Crystal record: Hf2Ti6CN3 (C2/m)

The starting structure is that of Ti2N (P4_2/mnm), with 1/4 of the Ti replaced by Hf and 1/4 of the N replaced by C in one ordered arrangement.

We optimised the atoms and lattice with plane-wave r2SCAN in VASP, keeping the symmetry. For comparison we relaxed it with PBEsol (VASP) and the machine-learned potential PET-MAD-S 1.6.

Computing times, on virtual CPUs of a shared AMD EPYC server
Method | k-points | One run
r2SCAN (VASP) | 6×6×6 | 3.6 min on 8 CPUs
PBEsol (VASP) | 6×6×6 | 3.5 min on 4 CPUs
PET-MAD-S 1.6 | n/a | under 1 s on 1 CPU
One run is the wall time to compute the 12-atom cell from scratch, at fixed geometry with those k-points, plus any analysis of its bands, orbitals and charges, which differs between methods.

The formation energy's elemental references include diamond-cubic C. The density of states is a broadened average over interpolated bands, and can be 20% or more from the value at the Fermi level itself. The k-mesh alone can make changes of about 3% in the density of states, so its trend here is hardly resolved.

The crystal is monoclinic, C2/m (No. 12), with a = 10.138 Å, b = 6.226 Å, c = 5.061 Å, β = 92.2°. Its sites are C 2c (0, 0, 1/2); N 2d (0, 1/2, 1/2), 4e (1/4, 1/4, 0); Ti 8j (0.4000, 0.247, 0.297), 4i (0.1486, 0, 0.209); Hf 4i (0.6485, 0, 0.205).

Property | r2SCAN | PBEsol | PET-MAD-S 1.6
Formation energy (eV/atom) | −1.286 | −1.263 | −1.265
Volume per atom (Å³) | 13.30 | 13.02 | 13.24
Bulk modulus (GPa) | n/a | n/a | 182
Density of states within 0.4 eV of E_F (states/eV per atom) | 0.47 | 0.53 | n/a

It has no band gap in r2SCAN, and the states at the Fermi level are mainly Ti d.

At 0 K, PET-MAD-S 1.6 finds no imaginary vibration in a supercell of 24 atoms.